Trigonal Y3Ga2Al2N7 from first principles

Y3Ga2Al2N7 was derived from Sc3In2Al2N7 (R3m; itself made from ScN by substitution) by replacing In by Ga, then replacing Sc by Y.

HSE06: hybrid DFT (our DFT code), gave the structure
r2SCAN: meta-GGA DFT (our DFT code), relaxed for itself
r2SCAN+SOC: meta-GGA DFT (our DFT code), at the HSE06 geometry

Computing times, on virtual CPUs of a shared AMD EPYC server
Method | k-points | One run
HSE06 (our DFT code) | 11×11×11 | 89 s on 16 CPUs
r2SCAN (our DFT code) | 12×12×12 | 2.6 min on 2 CPUs
r2SCAN+SOC (our DFT code) | 12×12×12 | 2.6 min on 6 CPUs
One run is the wall time to compute the 14-atom cell from scratch, at fixed geometry with those k-points, plus any analysis of its bands, orbitals and charges, which differs between methods.

A machine-learned potential finds that this structure, once disturbed, distorts and gains at least 47 meV per atom.

The crystal is trigonal (R3m). Its primitive cell in fractional coordinates:
a, b, c = 3.178, 3.178, 18.02 Å; α, β, γ = 95.06°, 95.06°, 60°
N 0.6421 0.6421 0.9263
N 0.934 0.934 0.8019
N 0.2131 0.2131 0.6394
N 0.4923 0.4923 0.4768
N 0.7841 0.7841 0.3523
N 0.0728 0.0728 0.2184
N 0.3623 0.3623 0.0869
Al 0.2879 0.2879 0.8636
Al 0.1382 0.1382 0.4145
Y 0.0022 0.0022 0.0067
Y 0.5736 0.5736 0.7207
Y 0.8524 0.8524 0.5571
Ga 0.4281 0.4281 0.2843
Ga 0.717 0.717 0.1511

Band gap (eV): HSE06 gives 1.43, r2SCAN gives 0.84, r2SCAN+SOC gives 0.85
Formation energy (eV/atom): HSE06 gives −0.967, r2SCAN gives −1.082
Volume per atom (Å³): HSE06 gives 11.20, r2SCAN gives 11.30
Harmonic-mean electron mass (m_e): HSE06 gives 0.370, r2SCAN gives 0.363, r2SCAN+SOC gives 0.363

In HSE06 the gap is indirect. Local-orbital PBEsol in the program SIESTA disagrees on the band gap, giving 0.35 eV. PBEsol in our DFT code disagrees on the band gap, giving 0.38 eV.

At 0 K, the machine-learned potential PET-OMat-S finds it unstable, with imaginary vibration at the zone centre (down to 164i cm⁻¹).